Crystal record: BaAg2AuZn (I4mm)

This crystal was built from BaMg2AuZn (I4mm) by replacing Mg by Ag.

Structure relaxed by r2SCAN in our DFT code. Relaxed separately: PBEsol (our DFT code).

Computing times, on virtual CPUs of a shared AMD EPYC server
Method | k-points | One run
r2SCAN (our DFT code) | 8×8×8 | 61 s on 1 CPU
PBEsol (our DFT code) | 8×8×8 | 37 s on 1 CPU
MS-B86bl (VASP) | 8×8×8 | not given
r2SCAN+rVV10 (VASP) | 8×8×8 | not given
HSE06 (our DFT code) | 7×7×7 | 57 s on 6 CPUs
HISS (our DFT code) | 7×7×7 | 67 s on 6 CPUs
One run is the wall time to compute the 5-atom cell from scratch, at fixed geometry with those k-points, plus any analysis of its bands, orbitals and charges, which differs between methods.

The plasma energy is the unscreened one, from the bands' slopes on the Fermi surface, which was sampled on a fine grid of its own, and not on the k-mesh. It is not the plasmon's energy, which is shifted by transitions between bands. Among metals that have been measured, Drude fits to optical data mostly come within 10% of such values for simple and noble metals. They are up to about 40% lower for transition metals and their compounds, and lower still for strongly correlated ones. The mean over directions is a root mean square. Spin-orbit coupling can matter with Au: in tests on metals with 5d elements, it lowered the plasma energy by 5% typically and 17% at most. The product ρλ of resistivity and mean free path follows from the Fermi surface alone, which was sampled on a fine grid of its own, and not on the k-mesh. It assumes one mean free path λ for all electrons, and gives neither ρ nor λ by itself. The smaller it is, the less resistivity a thin film's or wire's surfaces add. As a guide to real films it is rough: among metals that have been measured, fits to resistivity against thickness match it for some, and are larger for most, at times tenfold. The mean over directions is a harmonic one. Spin-orbit coupling can matter with Au: in tests on W and Pt, it raised ρλ by 10 to 25%.

The crystal is tetragonal, I4mm (No. 107), with a = 4.577 Å, c = 11.236 Å. Its sites are Ag 4b (0, 1/2, 0.2423); Zn 2a (0, 0, 0.6248); Ba 2a (0, 0, 0.9935); Au 2a (0, 0, 0.3960).

Property | r2SCAN | PBEsol
Formation energy (eV/atom) | −0.339 | −0.289
Volume per atom (Å³) | 23.54 | 22.50
Drude plasma energy (mean over directions), in eV | 4.78 | 4.83
Resistivity times mean free path, ρλ (mean over directions), in 10⁻¹⁶ Ω m² | 17.3 | 15.7

It has no band gap in r2SCAN. It has none in HSE06 or HISS either. Local-orbital PBEsol in the program CP2K has no result, as it failed a test of convergence.

At 0 K, PBEsol in the program VASP finds no imaginary vibration at the zone centre.